Relaxed structures: AgTeSe4

Films of AgTeSe4 were cut with (010) or (110) faces. Each has the bulk's composition, and bare surfaces. Indices refer to the conventional cell of the ordered crystal (P2/c). The in-plane lattice was held at the bulk's, and all atoms relaxed.

The (010) surface of AgTeSe4 (P2/c), 7.9 Å film, relaxed in PBEsol:
12
Lattice="4.8809 0.0013 0 -1.8987 8.267 0 0 0 20.0314" pbc="T T F"
Se -0.424 4.194 6.627
Se 0.016 8.207 6.627
Ag 0.746 2.067 7.808
Te -0.204 6.201 8.115
Se 4.273 0.027 9.035
Se 2.099 4.109 9.035
Se 0.883 4.16 10.996
Se -1.291 8.241 10.996
Te 3.186 2.068 11.917
Ag 2.237 6.201 12.223
Se 2.966 0.061 13.404
Se 3.406 4.075 13.404
